Relaxed structures: Al4NP2Sb

The P and Sb atoms of Al4NP2Sb were arranged in different patterns on the sites that they share. All patterns used one cell of 16 atoms with 6 of these sites, and the atoms and the lattice relaxed.

Al4NP2Sb (Pm), Pm order with 46% unlike pairs, relaxed in r2SCAN (VASP):
{"group": "Pm", "cell": {"a": 6.573, "b": 3.72, "c": 6.679, "beta": 109.47}, "sites": [["Al", "1a", 0.4805, 0, 0.0489], ["Al", "1a", 0.9749, 0, 0.4852], ["Al", "1b", 0.0458, 0.5, 0.0192], ["Al", "1b", 0.501, 0.5, 0.4325], ["N", "1b", 0.3725, 0.5, 0.1273], ["P", "1a", 0.8738, 0, 0.1199], ["P", "1b", 0.8713, 0.5, 0.6306], ["Sb", "1a", 0.3802, 0, 0.6365]]}

Al4NP2Sb (Pm), Pm order with 46% unlike pairs, relaxed in PBEsol (VASP):
{"group": "Pm", "cell": {"a": 6.578, "b": 3.656, "c": 6.72, "beta": 109.55}, "sites": [["Al", "1a", 0.0492, 0, 0.0195], ["Al", "1a", 0.5059, 0, 0.4302], ["Al", "1b", 0.4794, 0.5, 0.0532], ["Al", "1b", 0.9711, 0.5, 0.4796], ["N", "1a", 0.3736, 0, 0.1269], ["P", "1a", 0.8719, 0, 0.6347], ["P", "1b", 0.8708, 0.5, 0.1159], ["Sb", "1b", 0.378, 0.5, 0.64]]}

Al4NP2Sb (Ima2), relaxed in PBEsol (VASP):
{"group": "Ima2", "cell": {"a": 7.548, "b": 7.626, "c": 10.662}, "sites": [["Al", "4b", 0.25, 0.0117, 0.2851], ["Al", "4b", 0.25, 0.0213, 0.7561], ["Al", "8c", 0.0134, 0.2147, 0.4771], ["N", "4a", 0, 0, 0.3763], ["P", "4a", 0, 0, 0.8815], ["P", "4b", 0.25, 0.2422, 0.1211], ["Sb", "4b", 0.25, 0.7445, 0.6257]]}

Al4NP2Sb (Amm2), Pm order with 62% unlike pairs, relaxed in r2SCAN (VASP):
{"group": "Amm2", "cell": {"a": 3.722, "b": 7.711, "c": 10.837}, "sites": [["Al", "2b", 0.5, 0, 0.0236], ["Al", "2b", 0.5, 0, 0.4709], ["Al", "4d", 0, 0.2035, 0.258], ["N", "2a", 0, 0, 0.3679], ["P", "4e", 0.5, 0.2441, 0.6276], ["Sb", "2a", 0, 0, 0.8665]]}

Al4NP2Sb (Amm2), Pm order with 62% unlike pairs, relaxed in PBEsol (VASP):
{"group": "Amm2", "cell": {"a": 3.631, "b": 7.719, "c": 10.925}, "sites": [["Al", "2b", 0.5, 0, 0.03], ["Al", "2b", 0.5, 0, 0.4674], ["Al", "4d", 0, 0.2011, 0.2579], ["N", "2a", 0, 0, 0.3688], ["P", "4e", 0.5, 0.2384, 0.6266], ["Sb", "2a", 0, 0, 0.8646]]}

Al4NP2Sb (P1), relaxed in PBEsol (VASP):
16
Lattice="0.2175 -7.9389 -0.0305 6.5421 -4.1668 0.0424 -2.1965 4.0646 6.2757" pbc="T T T"
Al 3.291 -5.274 0.08
P 3.436 -6.043 2.31
Sb 0.149 -3.949 2.262
P 0.088 0.112 2.281
Sb 3.149 -2.075 2.397
Al -0.947 -1.779 3.107
Al -1.039 1.848 3.327
Al 2.403 -4.327 3.545
Al 2.144 0.085 3.503
N 2.503 -4.61 5.346
P -0.937 -1.907 5.431
N 2.198 0.112 5.509
P -1.146 2.004 5.611
Al 1.541 -6.042 5.983
Al 4.18 -4.223 6.005
Al 4.12 -0.087 6.174
